Relaxed structures: PbCd3Se2Te2

In PbCd3Se2Te2, every Cd atom was replaced by Mg, Zn or Hg. Each began in the structure of PbCd3Se2Te2, and the atoms and the lattice relaxed within its symmetry.

PbMg3Se2Te2 (Cm), held on the lattice of PbCd3Se2Te2, relaxed in PBEsol (VASP):
{"group": "Cm", "cell": {"a": 15.962, "b": 4.438, "c": 7.544, "beta": 107.19}, "sites": [["Mg", "2a", 0.0137, 0.5, 0.8584], ["Mg", "2a", 0.247, 0, 0.8997], ["Mg", "2a", 0.2506, 0.5, 0.3804], ["Pb", "2a", 0.4698, 0.5, 0.3903], ["Se", "2a", 0.0779, 0, 0.7824], ["Se", "2a", 0.2945, 0.5, 0.0774], ["Te", "2a", 0.0644, 0.5, 0.2521], ["Te", "2a", 0.3304, 0, 0.6076]]}
